CsCuTiSe3 (P21/m)

This crystal was derived from TlCuTiTe3 (P21/m) by replacing Te by Se, then replacing Tl by Cs.

VASP relaxed the cell in r2SCAN, with PBE PAW potentials (Ti_sv, Cu, Se, Cs_sv), a 500 eV cutoff, Gaussian smearing of 0.02 eV. That geometry also served for the hybrid HSE06 (VASP). A copy was also relaxed with PBEsol (VASP).

Computing times, on virtual CPUs of a shared Intel Xeon server
Method | k-points | One run
r2SCAN (VASP) | 3×6×3 | not given
PBEsol (VASP) | 3×6×3 | not given
r2SCAN (GPAW) | 3×6×3 | 12 min on 8 CPUs
Hartree-Fock (VASP) | 2×4×2 | not given
HSE06 (VASP) | 2×4×2 | not given
One run is the wall time to compute the 12-atom cell from scratch, at fixed geometry with those k-points, plus any analysis of its bands, orbitals and charges, which differs between methods.

Optical values are for the mean permittivity over polarisations, from direct transitions, broadened by 0.1 eV or more, and lack excitons, local fields and phonons. They have a k-mesh of their own (4×8×4), which can leave them a few per cent off. For HSE06 they come from the transitions of r2SCAN, all moved by the difference between the direct gaps, which can jump by a few tenths of an eV where that gap changes its k-point or its bands. The onset of absorption is not the band gap. In tests on known crystals, it was typically 23% too low in PBEsol and 8% too low in r2SCAN, but 9% too high with the hybrid HSE06.

The crystal is monoclinic (P21/m). Its primitive cell in POSCAR format:
CsCuTiSe3
1.0
9.1613 0 -0.0547
0 3.8219 0
-4.4569 0 8.9738
Ti Cu Se Cs
2 2 6 2
Direct
0.8103 0.75 0.3375
0.1897 0.25 0.6625
0.4195 0.75 0.8973
0.5805 0.25 0.1027
0.3711 0.75 0.642
0.6289 0.25 0.358
0.7224 0.75 0.0624
0.2776 0.25 0.9376
0.981 0.75 0.6325
0.019 0.25 0.3674
0.2576 0.75 0.2369
0.7424 0.25 0.7631

At 0 K, PBEsol finds no imaginary vibration at the zone centre.

Property | Method and value
Band gap (eV) | r2SCAN gives 0.26, HSE06 gives 0.84, PBEsol gives 0.04
Formation energy (eV/atom) | r2SCAN gives −1.167, PBEsol gives −1.006
Volume per atom (Å³) | r2SCAN gives 26.11, PBEsol gives 24.91
Onset of strong absorption (10 per μm), in eV | r2SCAN gives 1.29, HSE06 gives 1.80, PBEsol gives 1.17
Reflectance at 589 nm (%) | r2SCAN gives 31.6, HSE06 gives 32.7, PBEsol gives 34.5

Hartree-Fock typically makes a semiconductor's gap 5.9 eV too wide. Hartree-Fock in the program VASP disagrees on the band gap, giving 6.72 eV.